Relaxed structures: Na5NpO6

One point defect at a time was put into Na5NpO6: O vacancy (site 2 of 2); Na vacancy (site 2 of 3); Np-on-Na antisite (site 2 of 3). The perfect cell has 36 atoms. In each cell the atoms and the lattice relaxed.

A neutral O vacancy (site 2 of 2) in Na5NpO6 (C2/m), 36-atom cell, spin-polarized, relaxed in PBEsol:
35
Lattice="-5.0131 4.7039 2.7036 5.0131 4.7039 2.7036 0 7.7629 -5.4521" pbc="T T T"
Np 0 7.754 -5.425
O 0 6.113 -4.207
O -1.456 8.603 -4.239
O 1.456 8.603 -4.239
Na 0 9.888 -2.94
Na -3.287 9.569 -2.75
Na 3.287 9.569 -2.75
Na -1.68 12.46 -2.726
Na 1.68 12.46 -2.726
O -1.41 4.945 -1.198
O 1.41 4.945 -1.198
O -1.444 10.517 -1.232
O 1.444 10.517 -1.232
O 0 13.012 -1.165
O 0 1.65 -1.124
Na -3.223 11.446 -0.166
Na 3.223 11.446 -0.166
Np 0 5.707 0.005
Np 0 11.369 -0.023
Na -1.956 8.672 0.073
Na 1.956 8.672 0.073
O -1.413 6.6 1.097
O 1.413 6.6 1.097
O 0 9.687 1.111
O 0 4.058 1.18
O -1.478 12.225 1.175
O 1.478 12.225 1.175
Na 0 13.308 2.618
Na -3.282 7.56 2.749
Na 0 7.649 2.667
Na 3.282 7.56 2.749
Na -1.641 10.423 2.72
Na 1.641 10.423 2.72
O -1.452 8.561 4.24
O 1.452 8.561 4.24

A neutral O vacancy (site 2 of 2) in Na5NpO6 (C2/m), 36-atom cell, spin-polarized, relaxed in r2SCAN:
35
Lattice="-5.0002 4.6918 2.7035 5.0002 4.6918 2.7035 0 7.7396 -5.446" pbc="T T T"
Np 0 7.736 -5.424
O -1.441 8.578 -4.252
O 1.441 8.578 -4.252
O 0 6.128 -4.202
Na 0 9.869 -2.92
Na -3.261 9.532 -2.717
Na 3.261 9.532 -2.717
Na -1.651 12.416 -2.707
Na 1.651 12.416 -2.707
O -1.467 10.49 -1.26
O 1.467 10.49 -1.26
O -1.405 4.929 -1.196
O 1.405 4.929 -1.196
O 0 13.03 -1.168
O 0 1.637 -1.123
Na -3.199 11.41 -0.146
Na 3.199 11.41 -0.146
Np 0 5.687 0.017
Np 0 11.348 -0.023
Na -1.948 8.651 0.062
Na 1.948 8.651 0.062
O -1.42 6.558 1.122
O 1.42 6.558 1.122
O 0 9.629 1.12
O 0 4.015 1.168
O -1.504 12.212 1.204
O 1.504 12.212 1.204
Na 0 13.264 2.618
Na -3.25 7.548 2.732
Na 3.25 7.548 2.732
Na 0 7.601 2.673
Na -1.635 10.4 2.688
Na 1.635 10.4 2.688
O -1.439 8.55 4.247
O 1.439 8.55 4.247

A neutral Np-on-Na antisite (site 2 of 3) in Na5NpO6 (C2/m), 36-atom cell, spin-polarized, relaxed in PBEsol:
{"group": "C2/m", "cell": {"a": 11.017, "b": 10.148, "c": 9.201, "beta": 114.42}, "sites": [["Na", "4g", 0, 0.3328, 0], ["Na", "4h", 0, 0.3298, 0.5], ["Na", "4i", 0.1668, 0.5, 0.3404], ["Na", "8j", 0.163, 0.1793, 0.3327], ["Na", "8j", 0.1701, 0.1704, 0.8326], ["Np", "2a", 0, 0, 0], ["Np", "2c", 0, 0, 0.5], ["Np", "4i", 0.1585, 0.5, 0.8278], ["O", "4i", 0.0014, 0, 0.7624], ["O", "4i", 0.1654, 0.5, 0.0457], ["O", "4i", 0.1657, 0.5, 0.6174], ["O", "8j", 0.0167, 0.3519, 0.7589], ["O", "8j", 0.1431, 0.1388, 0.5692], ["O", "8j", 0.1635, 0.1387, 0.0836]]}
